Ca3Ag3PSb2 (P-6)

This crystal was modelled from Ca3Ag3PAs2 (P-6; itself made from CaAgAs by substitution) by replacing As by Sb.

Method
We optimised the atoms and lattice with plane-wave PBEsol, keeping the symmetry. For comparison we relaxed it with the machine-learned potential PET-OMat-S.

Computing times, on virtual CPUs of a shared Intel Xeon (Granite Rapids) server
Method | k-points | One run
PBEsol | 5×5×6 | 33 s on 1 CPU
PET-OMat-S | n/a | under 1 s on 1 CPU
One run is the wall time to compute the 9-atom cell from scratch, at fixed geometry with those k-points, plus any analysis of its bands, orbitals and charges, which differs between methods.

The formation energy's elemental references include orthorhombic P.

Structure
The crystal is hexagonal (P-6). Its primitive cell in POSCAR format:
Ca3Ag3PSb2
1.0
3.6261 -6.2805 0
3.6261 6.2805 0
0 0 4.3778
P Ca Sb Ag
1 3 2 3
Direct
0 0 0
0.2318 0.3194 0.5
0.6806 0.9124 0.5
0.0876 0.7682 0.5
0.6667 0.3333 0.5
0.3333 0.6667 0
0.9132 0.3136 0
0.6864 0.5995 0
0.4005 0.0868 0

Properties
Formation energy (eV/atom): PBEsol gives −0.748, PET-OMat-S gives −0.703
Volume per atom (Å³): PBEsol gives 22.16, PET-OMat-S gives 23.55
Bulk modulus (GPa): PBEsol gives 66, PET-OMat-S gives 54
Highest TO phonon at Γ (cm⁻¹): PBEsol gives 240, PET-OMat-S gives 218

It has no band gap in PBEsol.

Stability
At 0 K, PBEsol finds no imaginary vibration at the zone centre.